Triclinic Na4VTeO6 from first principles

The starting structure is that of Na4NiTeO6 (P-1), with Ni replaced by V.

Method
VASP relaxed the atoms and the lattice in PBE+U, with PBE PAW potentials (O, Na_pv, V_pv, Te), a 520 eV cutoff, Gaussian smearing of 0.05 eV, U = 3.25 eV on V d and 4×4×3 k-points along the computed cell's own vectors. r2SCAN was run once at that geometry, with no U, from the same starting spins. The spins are collinear and spin–orbit coupling is left out, so no moment has an orbital part. An atom's moment is the part within a sphere round it, so the atoms' moments needn't add up to the cell's. In a test, such moments on V to Ni lay typically 0.2 to 0.4 μB from measured ordered moments. In a test, a search of spin orders like the one below ended with antiparallel spins for three in four known antiferromagnets, and with parallel ones for seven in eight ferromagnets.

Computing times, on virtual CPUs of a shared Intel Xeon server
Method | k-points | Work | Runs | Total CPU time
PBE+U (VASP) | 4×4×3 | 1 cell of 24 atoms, relaxed | 5 | 5.7 h
r2SCAN (VASP) | 4×4×3 | 1 cell of 24 atoms, fixed geometry | 1 | 70 min
A total includes any relaxation, mostly from another method's geometry, and further runs for band edges, spin states, other properties or references, whose cells and meshes can differ.

The PBE+U formation energy is against the pure elements, each relaxed by the same method but with no U on V. It includes the fitted corrections of Wang et al. (2021) that the Materials Project uses: −0.687 eV for each O and −1.700 eV for each V. In a test on known compounds, such values lay typically 0.05 eV per atom from measured enthalpies, and over 0.18 in one case of ten. It doesn't show whether the crystal is stable against other compounds.

Structure
The crystal is triclinic (P-1). Its 24-atom cell in JSON:
{"lattice_angstrom": [[5.5539, -0.0122, -0.0003], [0.955, 5.6807, 0.0179], [0.0543, 2.8982, 9.3856]], "species": ["O", "O", "O", "O", "O", "O", "O", "O", "O", "O", "O", "O", "Na", "Na", "Na", "Na", "Na", "Na", "Na", "Na", "V", "V", "Te", "Te"], "fractional": [[0.9127, 0.1998, 0.2013], [0.0873, 0.8002, 0.7987], [0.3474, 0.2112, 0.3462], [0.6526, 0.7888, 0.6538], [0.5826, 0.7879, 0.2692], [0.4174, 0.2121, 0.7308], [0.3735, 0.1964, 0.0569], [0.6265, 0.8036, 0.9431], [0.1243, 0.8024, 0.1224], [0.8757, 0.1976, 0.8776], [0.1464, 0.772, 0.4221], [0.8536, 0.228, 0.5779], [0.0, 0.5, 0.0], [0.5009, 0.4938, 0.1609], [0.4991, 0.5062, 0.8391], [0.9858, 0.4935, 0.3313], [0.0142, 0.5065, 0.6687], [0.5, 0.5, 0.5], [0.2517, 0.0038, 0.5801], [0.7483, 0.9962, 0.4199], [0.2507, 0.0022, 0.9189], [0.7493, 0.9978, 0.0811], [0.2479, 0.9934, 0.2488], [0.7521, 0.0066, 0.7512]]}

Spin moments in μB, in the same order of atoms:
PBE+U: 0.02 −0.02 −0.01 0.01 0.02 −0.02 −0.01 0.01 −0.01 0.01 −0.01 0.01 0.00 0.00 0.00 0.00 0.00 0.00 0.00 0.00 2.53 −2.53 −0.02 0.02
r2SCAN: 0.02 −0.02 −0.01 0.01 0.02 −0.02 −0.02 0.02 −0.02 0.02 −0.01 0.01 0.00 0.00 0.00 0.00 0.00 0.00 0.00 0.00 2.39 −2.40 −0.01 0.02

Results
Property | Method and value
Net spin moment of the 24-atom cell | PBE+U gives 0.00 μB, r2SCAN gives 0.00 μB
Formation energy | PBE+U gives −1.967 eV/atom
Volume | PBE+U gives 12.33 Å³ per atom

In PBE+U the state given has antiparallel spins that cancel, and a gap at the computed k-points. Its spins started with sizes of 3 μB on V. The crystal was first relaxed from a start with parallel spins, and one other pattern of signs was then tried at that geometry. That lay 55 meV per atom of V below the first state, so it was relaxed in its turn and is the one given. The first had parallel spins, with a net moment of 5.96 μB for this cell. An order that wasn't tried may lie lower. The relaxation kept the symmetry of the atoms and their starting spins. Any distortions of under 0.02 Å were then averaged out.